Computed properties of Ca2Cu4ZnCdO8 (Fmmm)

This crystal was modelled from MgSn2ZnO4 (Pmm2; itself made from SnO by substitution) by replacing Sn by Cu, then replacing Mg by Ca, then replacing 50% of the Zn by Cd in an ordered pattern.

Structure relaxed by r2SCAN in the program VASP. Relaxed separately: PBEsol (VASP) and the machine-learned potential MACE-MPA-0.

Computing times, on virtual CPUs of a shared AMD EPYC server
Method | k-points | One run
r2SCAN (VASP) | 7×7×7 | not given
r2SCAN (GPAW) | 7×7×7 | 54 min on 8 CPUs
PBEsol (VASP) | 7×7×7 | not given
MS-PBEl (VASP) | 7×7×7 | not given
MACE-MPA-0 | n/a | 1 s on 1 CPU
PBEsol+DMFT (w2dynamics) | 6×6×6 | not given
One run is the wall time to compute the 16-atom cell from scratch, at fixed geometry with those k-points, plus any analysis of its bands, orbitals and charges, which differs between methods. DMFT's k-points and times are for primitive cells, which can have fewer atoms, and one run covers its bands and all the iterations of its loop.

A machine-learned potential finds that this structure, once disturbed, distorts and gains at least 90 meV per atom.

Orthorhombic, Fmmm (No. 69), with a = 6.537 Å, b = 11.108 Å, c = 11.266 Å
O 16m (0, 0.1229, 0.1266), 16m (0, 0.1317, 0.3648)
Ca 8d (1/4, 0, 1/4)
Cd 4b (0, 0, 1/2)
Zn 4a (0, 0, 0)
Cu 8h (0, 0.2475, 0), 8c (0, 1/4, 1/4)

Property | r2SCAN | PBEsol | MACE-MPA-0
Formation energy (eV/atom) | −1.338 | −1.206 | −1.286
Volume per atom (Å³) | 12.78 | 12.63 | 12.97

It has no band gap in r2SCAN. The hybrid HSE06 in the program VASP has no result, as it failed a test of convergence. Dynamical mean-field theory (PBEsol+DMFT in w2dynamics; U = 9.4 eV and J = 0.98 eV on Cu d; a static U of 8 eV on O p) describes the paramagnet at 600 K. Such results depend on U and J, and a gap is typically 0.6 eV off. The paramagnet is an insulator, whose states are 43% Cu d just below the gap and 66% just above. It has a gap of about 1.0 eV and unscreened d moments of up to 0.9 μB.

At 0 K, MACE-MPA-0 finds it unstable, with imaginary vibration at the zone centre (down to 40i cm⁻¹).